As8S9 (R-3m)

As8S9 was modelled from As8Te9 (R-3m; itself made from Bi8Te9 by substitution) by replacing Te by S.

The geometry is from PBE+D3(BJ) (VASP, 370 eV cutoff) under symmetry constraints.

Computing times, on virtual CPUs of a shared server
Method | k-points | One run
PBE+D3(BJ) (VASP) | 7×7×7 | 4.4 min on 4 CPUs
One run is the wall time to compute the 17-atom cell from scratch, at fixed geometry with those k-points, plus any analysis of its bands, orbitals and charges, which differs between methods.

A machine-learned potential finds that this structure, once disturbed, distorts and gains at least 8 meV per atom. The formation energy's elemental references include the S8 molecule.

Property | PBE+D3(BJ)
Formation energy (eV/atom) | −0.166
Volume per atom (Å³) | 19.96

It has no band gap in PBE+D3(BJ).

The crystal is trigonal (R-3m). Its primitive cell in POSCAR format:
As8S9
1.0
1.8115 -3.1376 0
1.8115 3.1376 0
-1.8115 1.0459 29.8517
As S
8 9
Direct
0.6514 0.8257 0.4771
0.2327 0.1163 0.349
0.2962 0.6481 0.9444
0.1747 0.5873 0.762
0.8253 0.4127 0.238
0.7038 0.3519 0.0556
0.3486 0.1743 0.5229
0.7673 0.8837 0.651
0.4007 0.7003 0.101
0.0701 0.535 0.6051
0.8713 0.9356 0.8069
0.5993 0.2997 0.899
0.9299 0.465 0.3949
0.5293 0.7647 0.294
0 0 0
0.4707 0.2353 0.706
0.1287 0.0644 0.193